Relaxed structures: InAl2BN4

A uniaxial stress strained InAl2BN4 along [001]. Positive strain is tensile. The atoms and the rest of the lattice relaxed, so that the only stress is the imposed one.

InAl2BN4 (P-42m), relaxed in PBEsol (Quantum ESPRESSO):
{"group": "P-42m", "cell": {"a": 4.373, "c": 4.27}, "sites": [["Al", "2e", 0, 0.5, 0], ["B", "1b", 0.5, 0.5, 0.5], ["In", "1c", 0, 0, 0.5], ["N", "4n", 0.2922, 0.2922, 0.2579]]}

InAl2BN4 (P-42m), -2% uniaxial strain along [001], relaxed in PBEsol (Quantum ESPRESSO):
{"group": "P-42m", "cell": {"a": 4.402, "c": 4.185}, "sites": [["Al", "2e", 0, 0.5, 0], ["B", "1b", 0.5, 0.5, 0.5], ["In", "1c", 0, 0, 0.5], ["N", "4n", 0.292, 0.292, 0.2577]]}

InAl2BN4 (P-42m), -1% uniaxial strain along [001], relaxed in PBEsol (Quantum ESPRESSO):
{"group": "P-42m", "cell": {"a": 4.388, "c": 4.227}, "sites": [["Al", "2e", 0, 0.5, 0], ["B", "1b", 0.5, 0.5, 0.5], ["In", "1c", 0, 0, 0.5], ["N", "4n", 0.2921, 0.2921, 0.2578]]}

InAl2BN4 (P-42m), +1% uniaxial strain along [001], relaxed in PBEsol (Quantum ESPRESSO):
{"group": "P-42m", "cell": {"a": 4.359, "c": 4.313}, "sites": [["Al", "2e", 0, 0.5, 0], ["B", "1b", 0.5, 0.5, 0.5], ["In", "1c", 0, 0, 0.5], ["N", "4n", 0.2924, 0.2924, 0.258]]}

InAl2BN4 (P-42m), +2% uniaxial strain along [001], relaxed in PBEsol (Quantum ESPRESSO):
{"group": "P-42m", "cell": {"a": 4.346, "c": 4.356}, "sites": [["Al", "2e", 0, 0.5, 0], ["B", "1b", 0.5, 0.5, 0.5], ["In", "1c", 0, 0, 0.5], ["N", "4n", 0.2925, 0.2925, 0.2581]]}

InAl2BN4 (P-42m), +2% uniaxial strain along [001], other dimensions held, relaxed in PBEsol (Quantum ESPRESSO):
{"group": "P-42m", "cell": {"a": 4.373, "c": 4.356}, "sites": [["Al", "2e", 0, 0.5, 0], ["B", "1b", 0.5, 0.5, 0.5], ["In", "1c", 0, 0, 0.5], ["N", "4n", 0.2922, 0.2922, 0.2581]]}
